Relaxed structures: HfW2NbO8

In HfW2NbO8, every Nb atom was replaced by V, Zr or Mo. Each began in the structure of HfW2NbO8, and the atoms and the lattice relaxed within its symmetry.

HfW2VO8 (P2/m), held on the lattice of HfW2NbO8, relaxed in PBEsol (VASP):
{"group": "P2/m", "cell": {"a": 4.921, "b": 2.88, "c": 9.83, "beta": 90.91}, "sites": [["Hf", "1f", 0, 0.5, 0.5], ["O", "2m", 0.2043, 0, 0.608], ["O", "2m", 0.2139, 0, 0.1003], ["O", "2n", 0.2813, 0.5, 0.8571], ["O", "2n", 0.3093, 0.5, 0.3489], ["V", "1b", 0, 0.5, 0], ["W", "2m", 0.4948, 0, 0.236]]}
